Computed properties of ZnMnO3 (Cmcm)

ZnMnO3 was modelled from MgVO3 (Cmc21) by replacing V by Mn, then replacing Mg by Zn.

Structure relaxed by PBEsol in the program VASP. Also run on that structure: r2SCAN (Quantum ESPRESSO).

Computing times, on virtual CPUs of a shared AMD EPYC server
Method | k-points | One run
PBEsol (VASP) | 5×5×5 | not given
r2SCAN (Quantum ESPRESSO) | 5×5×5 | 13 min on 8 CPUs
HSE06 (VASP) | 3×3×3 | not given
PBEsol+DMFT (w2dynamics) | 6×8×8 | not given
One run is the wall time to compute the 10-atom cell from scratch, at fixed geometry with those k-points, plus any analysis of its bands, orbitals and charges, which differs between methods. DMFT's k-points and times are for primitive cells, which can have fewer atoms, and one run covers its bands and all the iterations of its loop.

A machine-learned potential finds that this structure, once disturbed, distorts and gains at least 8 meV per atom. The formation energy's elemental references include antiferromagnetic fcc Mn. The spins were started parallel, and another order may lie lower.

The crystal is orthorhombic, Cmcm (No. 63), with a = 5.280 Å, b = 9.760 Å, c = 5.252 Å. Its sites are O 4c (0, 0.280, 1/4), 8e (0.259, 0, 0); Zn 4c (0, 0.090, 1/4); Mn 4c (0, 0.452, 1/4). Mn has 5 O at 1.68 to 1.89 Å; Zn has 5 O at 1.85 to 2.09 Å.

At 0 K, PBEsol finds it unstable, with imaginary vibration at the zone centre (down to 74i cm⁻¹).

Property | PBEsol | r2SCAN
Band gap (eV) | 0.00 | 0.60
Formation energy (eV/atom) | −1.420 | n/a
Spin moment per atom (μB) | 0.60 | 0.60
Volume per atom (Å³) | 13.53 | n/a
Highest TO phonon at Γ (cm⁻¹) | 926 | n/a

It has no band gap in PBEsol. Dynamical mean-field theory (PBEsol+DMFT in w2dynamics; U = 6.8 eV and J = 0.76 eV on Mn d; a static U of 8 eV on O p) describes the paramagnet at 600 K. Such results depend on U and J, and a gap is typically 0.6 eV off. The paramagnet is an insulator, whose states are 54% Mn d just below the gap and 65% just above. It has a gap of about 1.1 eV and unscreened d moments of up to 2.8 μB.

A sample of this composition has been made, with a cell that fits R-3 (Haraguchi et al., 2019).